Computed properties of MgGa2Se4 (Fd-3m)

MgGa2Se4 was built from MgSc2Se4 (Fd-3m) by replacing Sc by Ga.

Structure relaxed by HSE06 in our DFT code. Relaxed separately: r2SCAN (our DFT code) and the machine-learned potential MACE-MPA-0.

Computing times, on virtual CPUs of a shared AMD EPYC server
Method | k-points | One run
HSE06 (our DFT code) | 4×4×4 | 46 s on 6 CPUs
r2SCAN (our DFT code) | 4×4×4 | 36 s on 1 CPU
SCAN (VASP) | 4×4×4 | not given
TASK (GPAW) | 4×4×4 | not given
r2SCAN0 (our DFT code) | 2×2×2 | 41 s on 2 CPUs
G0W0@r2SCAN (VASP) | 2×2×2 | not given
evGW0@r2SCAN (VASP) | 2×2×2 | not given
MACE-MPA-0 | n/a | under 1 s on 1 CPU
One run is the wall time to compute the 14-atom cell from scratch, at fixed geometry with those k-points, plus any analysis of its bands, orbitals and charges, which differs between methods. Semilocal runs correct the energies, forces and stresses of r2SCAN0 (our DFT code) for a coarse k-mesh, and a single run's time leaves them out.

The crystal is cubic (Fd-3m). Its primitive cell in POSCAR format:
MgGa2Se4
1.0
0 5.4312 5.4312
5.4312 0 5.4312
5.4312 5.4312 0
Mg Ga Se
2 4 8
Direct
0.75 0.75 0.75
0.5 0.5 0.5
0.125 0.125 0.125
0.625 0.125 0.125
0.125 0.125 0.625
0.125 0.625 0.125
0.8861 0.8861 0.8861
0.3639 0.3639 0.3639
0.9084 0.3639 0.3639
0.3416 0.8861 0.8861
0.8861 0.8861 0.3416
0.3639 0.3639 0.9084
0.3639 0.9084 0.3639
0.8861 0.3416 0.8861

At 0 K, HSE06 finds no imaginary vibration at the zone centre.

Band gap (eV): HSE06 gives 1.56, r2SCAN gives 1.12
Formation energy (eV/atom): HSE06 gives −0.763, r2SCAN gives −0.779, MACE-MPA-0 gives −0.647
Volume per atom (Å³): HSE06 gives 22.89, r2SCAN gives 22.93, MACE-MPA-0 gives 23.28
Bulk modulus (GPa): MACE-MPA-0 gives 62

In HSE06 the gap is nearly direct. The self-consistent evGW0@r2SCAN in the program VASP gives a band gap of 1.69 eV. r2SCAN0 typically makes a semiconductor's gap 0.7 eV too wide. The hybrid r2SCAN0 in our DFT code disagrees on the band gap, giving 2.44 eV. Local-orbital LDA in the program SIESTA disagrees on the band gap, giving 0.72 eV.

A sample of this composition has been made, with a cell that fits I-4 (Wang et al., 2022).